Computed properties of La6As3Bi2Sb (C2/m)

This crystal was modelled from La2AsBi (R-3m) by rearranging the As and Bi atoms into a pattern of space group P4/mmm, then replacing 33.3% of the Bi by Sb in an ordered pattern.

Method
PBEsol: plane-wave DFT (VASP), gave the structure
SevenNet-l3i5: machine-learned potential, relaxed for itself

Computing times, on virtual CPUs of a shared Intel Xeon server
Method | k-points | One run
PBEsol (VASP) | 5×5×4 | 3.7 min on 8 CPUs
HSE06 (VASP) | 3×3×2 | 9.4 min on 16 CPUs
SevenNet-l3i5 | n/a | under 1 s on 1 CPU
One run is the wall time to compute the 12-atom cell from scratch, at fixed geometry with those k-points, plus any analysis of its bands, orbitals and charges, which differs between methods.

The density of states is a broadened average over interpolated bands, and can be 20% or more from the value at the Fermi level itself.

Structure
The crystal is monoclinic (C2/m). Its primitive cell in POSCAR format:
La6As3Bi2Sb
1.0
-4.4907 -2.5927 -3.6138
-6.6793 -1.3033 3.7079
-4.5027 7.7424 0.0406
As Sb Bi La
3 1 2 6
Direct
0.9999 0.0002 0.0003
0.3333 0.3333 0.6667
0.6667 0.6665 0.333
0.3333 0.3333 0.1667
0.6657 0.6687 0.8329
0.001 0.998 0.5004
0.8333 0.3333 0.1667
0.1678 0.6644 0.8361
0.4989 0.0023 0.4972
0.4986 0.0028 0.0012
0.8333 0.3333 0.6667
0.1681 0.6639 0.3321

Properties
Formation energy (eV/atom): PBEsol gives −1.270, SevenNet-l3i5 gives −1.296
Volume per atom (Å³): PBEsol gives 31.65, SevenNet-l3i5 gives 33.06
Bulk modulus (GPa): SevenNet-l3i5 gives 54
Density of states within 0.4 eV of E_F (states/eV per atom): PBEsol gives 0.19

It has no band gap in PBEsol, and the states at the Fermi level are mainly La d, Bi p, As p and La f.

Stability
At 0 K, SevenNet-l3i5 finds no imaginary vibration in a supercell of 48 atoms.